Relaxed structures: AlB3N4

In AlB3N4, every N atom was replaced by P, As or Sb. Each began in the structure of AlB3N4, and the atoms and the lattice relaxed within its symmetry.

AlB3P4 (Imm2), unstable to distortion according to a learned potential, relaxed in PBE+D3(BJ) (Quantum ESPRESSO):
{"group": "Imm2", "cell": {"a": 3.337, "b": 13.505, "c": 5.975}, "sites": [["Al", "2b", 0, 0.5, 0.9833], ["B", "2a", 0, 0, 0.9971], ["B", "4d", 0, 0.2508, 0.0073], ["P", "2a", 0, 0, 0.7003], ["P", "2b", 0, 0.5, 0.6253], ["P", "4d", 0, 0.2489, 0.3396]]}

AlB3As4 (Imm2), unstable to distortion according to a learned potential, relaxed in PBE+D3(BJ) (Quantum ESPRESSO):
{"group": "Imm2", "cell": {"a": 3.517, "b": 13.868, "c": 6.266}, "sites": [["Al", "2b", 0, 0.5, 0.9861], ["As", "2a", 0, 0, 0.6973], ["As", "2b", 0, 0.5, 0.6294], ["As", "4d", 0, 0.2485, 0.3387], ["B", "2a", 0, 0, 0.9969], ["B", "4d", 0, 0.2515, 0.0064]]}
